Computed properties of Hf4CuAl (P4/mmm)

Hf4CuAl was modelled from Ti4CuAl (P4/mmm) by replacing Ti by Hf.

How was it computed?
Structure relaxed by r2SCAN in the program VASP. Also run on that structure: revTPSS (VASP). Relaxed separately: PBEsol (GPAW) and the machine-learned potential PET-OMat-S.

Computing times, on virtual CPUs of a shared Intel Xeon server
Method | k-points | One run
r2SCAN (VASP) | 13×13×3 | not given
r2SCAN (GPAW) | 13×13×3 | 2.8 min on 4 CPUs
PBEsol (GPAW) | 13×13×3 | 2.3 min on 2 CPUs
r2SCAN-L (VASP) | 13×13×3 | not given
revTPSS (VASP) | 13×13×3 | not given
PET-OMat-S | n/a | under 1 s on 1 CPU
One run is the wall time to compute the 6-atom cell from scratch, at fixed geometry with those k-points, plus any analysis of its bands, orbitals and charges, which differs between methods.

The density of states is a broadened average over interpolated bands, and can be 20% or more from the value at the Fermi level itself.

Where are the atoms?
The crystal is tetragonal, P4/mmm (No. 123), with a = 3.188 Å, c = 11.376 Å. Its sites are Al 1d (1/2, 1/2, 1/2); Hf 2g (0, 0, 0.3341), 2h (1/2, 1/2, 0.1516); Cu 1a (0, 0, 0).

What does the calculation predict?
Method | Formation energy (eV/atom) | Volume per atom (Å³) | Bulk modulus (GPa) | Density of states at E_F (states/eV per atom)
r2SCAN | −0.205 | 19.27 | n/a | 0.64
PBEsol | −0.191 | 18.98 | n/a | 0.83
PET-OMat-S | −0.200 | 19.49 | 109 | n/a
revTPSS | n/a | n/a | n/a | 0.76

It has no band gap in r2SCAN, and the states at the Fermi level are mainly Hf d.

What is known of its stability?
At 0 K, PET-OMat-S finds no imaginary vibration in a supercell of 24 atoms.